Relaxed structures: Si3Ge5O16

Hydrostatic pressure was applied to Si3Ge5O16. The atoms and the lattice relaxed at each pressure.

Si3Ge5O16 (P1), relaxed in TPSS (VASP):
24
Lattice="3.7144 -6.5554 0.0362 3.7689 6.5868 -0.0239 -3.6735 -0.0455 6.4413" pbc="T T T"
O 1.862 3.285 0.021
Si 1.916 -1.159 0.272
O 2.126 0.463 0.269
Ge 1.029 1.838 0.525
O 4.112 5.046 0.51
O 4.909 1.915 1.048
O 2.798 -1.833 1.471
O 0.671 2.027 2.257
O 1.7 5.045 2.496
Ge 4.602 1.813 2.79
Ge 3.679 -1.213 2.879
O 3.391 0.539 3.131
O 0.225 -3.237 3.391
O 0.446 -0.427 3.37
Ge -0.7 -1.769 3.64
Si 0.166 1.184 3.557
O 2.268 -5.16 3.793
O 3.139 -2.164 4.277
O 0.972 1.714 4.87
O -1.28 -1.855 5.309
O -0.372 -5.039 6.003
Ge 2.717 -1.857 5.983
Si 1.817 1.154 6.148
O 1.622 -0.473 6.207

Si3Ge5O16 (P1), at 1.5 GPa, relaxed in r2SCAN (VASP):
24
Lattice="3.6121 -6.4155 0.068 3.6683 6.4482 -0.0077 -3.5322 -0.0538 6.2953" pbc="T T T"
O 5.424 -3.2 0.086
Si 1.878 -1.152 0.291
O 2.123 0.453 0.314
Ge 1.027 1.792 0.511
O 3.974 4.968 0.533
O 4.821 1.881 1.099
O 2.737 -1.851 1.47
O 0.638 2.013 2.193
O 1.686 4.972 2.447
Ge 3.589 -1.218 2.839
Ge 4.474 1.752 2.792
O 3.288 0.496 3.076
O 0.202 -3.182 3.295
O 0.487 -0.412 3.311
Ge -0.644 -1.723 3.547
Si 0.184 1.182 3.501
O 2.193 -5.071 3.786
O 3.096 -2.122 4.23
O 0.98 1.739 4.79
O -1.213 -1.832 5.178
O -0.279 -4.982 5.869
Ge 2.668 -1.82 5.893
Si 1.809 1.135 6.038
O 1.575 -0.475 6.07

Si3Ge5O16 (P1), at 1.5 GPa, relaxed in PBEsol (VASP):
24
Lattice="3.6116 -6.4215 0.0688 3.6684 6.4546 -0.0043 -3.5284 -0.0528 6.2969" pbc="T T T"
O 1.821 3.217 0.021
Si 1.877 -1.147 0.294
O 2.144 0.464 0.314
Ge 1.029 1.793 0.508
O 3.965 4.988 0.556
O 4.829 1.905 1.102
O 2.742 -1.86 1.474
O 0.632 2.024 2.191
O 1.69 4.981 2.435
Ge 3.59 -1.211 2.845
Ge 4.473 1.754 2.795
O 3.27 0.506 3.075
O 0.22 -3.182 3.318
O 0.503 -0.424 3.313
Ge -0.647 -1.726 3.547
Si 0.184 1.176 3.5
O 2.183 -5.095 3.797
O 3.106 -2.133 4.234
O 0.981 1.751 4.791
O -1.228 -1.847 5.177
O -0.265 -4.998 5.852
Ge 2.672 -1.816 5.899
Si 1.813 1.135 6.042
O 1.559 -0.481 6.077

Si3Ge5O16 (P1), at 3 GPa, relaxed in r2SCAN (VASP):
24
Lattice="3.5797 -6.3826 0.0854 3.6425 6.4192 -0.0064 -3.4875 -0.0637 6.2553" pbc="T T T"
O 1.804 3.197 0.015
Si 1.864 -1.147 0.296
O 2.135 0.452 0.339
Ge 1.024 1.778 0.51
O 3.933 4.967 0.552
O 4.798 1.885 1.115
O 2.722 -1.871 1.458
O 0.622 2.024 2.185
O 1.693 4.96 2.404
Ge 3.563 -1.224 2.825
Ge 4.442 1.732 2.801
O 3.245 0.486 3.067
O 0.227 -3.167 3.308
O 0.521 -0.408 3.29
Ge -0.624 -1.708 3.513
Si 0.195 1.18 3.49
O 2.171 -5.082 3.804
O 3.091 -2.132 4.217
O 0.985 1.751 4.773
O -1.218 -1.824 5.132
O -0.252 -4.993 5.831
Ge 2.655 -1.812 5.874
O 1.546 -0.48 6.034
Si 1.807 1.125 6.011

Si3Ge5O16 (P1), at 3 GPa, relaxed in PBEsol (VASP):
24
Lattice="3.5748 -6.3828 0.0914 3.642 6.4219 -0.0059 -3.4793 -0.0677 6.2505" pbc="T T T"
O 1.816 3.193 0.011
Si 1.861 -1.14 0.3
O 2.155 0.463 0.347
Ge 1.024 1.78 0.508
O 3.921 4.984 0.574
O 4.803 1.908 1.121
O 2.728 -1.883 1.457
O 0.613 2.04 2.182
O 1.701 4.963 2.38
Ge 3.563 -1.221 2.827
Ge 4.438 1.73 2.808
O 3.225 0.492 3.067
O 0.252 -3.166 3.343
O 0.543 -0.42 3.285
Ge -0.623 -1.708 3.506
Si 0.197 1.173 3.487
O 2.16 -5.112 3.82
O 3.099 -2.146 4.217
O 0.987 1.762 4.772
O -1.241 -1.833 5.119
O -0.239 -5.012 5.814
Ge 2.66 -1.809 5.874
O 1.528 -0.49 6.033
Si 1.81 1.12 6.011

Si3Ge5O16 (P1), at 6 GPa, relaxed in r2SCAN (VASP):
24
Lattice="3.5251 -6.3155 0.1238 3.6028 6.3604 -0.017 -3.417 -0.092 6.181" pbc="T T T"
O 1.8 3.151 -0.007
Si 1.838 -1.136 0.301
O 2.149 0.45 0.391
Ge 1.016 1.756 0.512
O 3.868 4.946 0.571
O 4.76 1.881 1.145
O 2.703 -1.907 1.423
O 0.601 2.047 2.173
O 1.704 4.922 2.308
Ge 3.52 -1.241 2.792
Ge 4.389 1.691 2.82
O 3.18 0.46 3.057
O 0.577 -0.401 3.238
O 0.271 -3.139 3.349
Ge -0.591 -1.679 3.445
Si 0.216 1.174 3.467
O 2.139 -5.097 3.841
O 3.075 -2.155 4.181
O 0.994 1.763 4.742
O -1.249 -1.796 5.034
O -0.215 -5.014 5.778
Ge 2.635 -1.809 5.828
O 1.497 -0.501 5.958
Si 1.799 1.094 5.961

Si3Ge5O16 (P1), at 6 GPa, relaxed in PBEsol (VASP):
24
Lattice="3.5154 -6.3017 0.1435 3.6034 6.3522 -0.0309 -3.4074 -0.1112 6.1688" pbc="T T T"
Si 1.832 -1.123 0.302
O 2.169 0.463 0.419
Ge 1.016 1.76 0.513
O 3.857 4.948 0.581
O 4.758 1.905 1.157
O 2.715 -1.923 1.402
O 0.595 2.071 2.173
O 1.717 4.9 2.253
Ge 3.522 -1.252 2.785
Ge 4.385 1.68 2.831
O 3.164 0.451 3.062
O 0.605 -0.416 3.218
O 0.292 -3.143 3.421
Ge -0.586 -1.68 3.425
Si 0.223 1.163 3.46
O 2.13 -5.133 3.866
O 3.068 -2.181 4.167
O 0.999 1.768 4.739
O -1.302 -1.78 4.995
O -0.206 -5.043 5.778
Ge 2.637 -1.816 5.818
O 1.472 -0.524 5.946
Si 1.799 1.074 5.959
O -1.586 3.021 6.132

Si3Ge5O16 (P1), at 6 GPa, relaxed in TPSS (VASP):
24
Lattice="3.553 -6.3813 0.1413 3.6624 6.4439 -0.028 -3.4539 -0.1149 6.2204" pbc="T T T"
O 1.956 3.14 0.035
Si 1.845 -1.129 0.294
O 2.182 0.457 0.421
Ge 1.016 1.783 0.52
O 3.929 5.044 0.598
O 4.828 1.939 1.146
O 2.751 -1.936 1.377
O 0.576 2.092 2.209
O 1.744 4.978 2.248
Ge 3.557 -1.255 2.798
Ge 4.453 1.711 2.851
O 3.195 0.476 3.092
O 0.615 -0.407 3.244
Ge -0.599 -1.695 3.443
O 0.332 -3.17 3.487
Si 0.219 1.171 3.494
O 2.159 -5.218 3.901
O 3.092 -2.223 4.193
O 1.009 1.764 4.773
O -1.355 -1.794 5.032
O -0.241 -5.085 5.806
Ge 2.673 -1.831 5.877
O 1.498 -0.508 6.001
Si 1.823 1.096 6
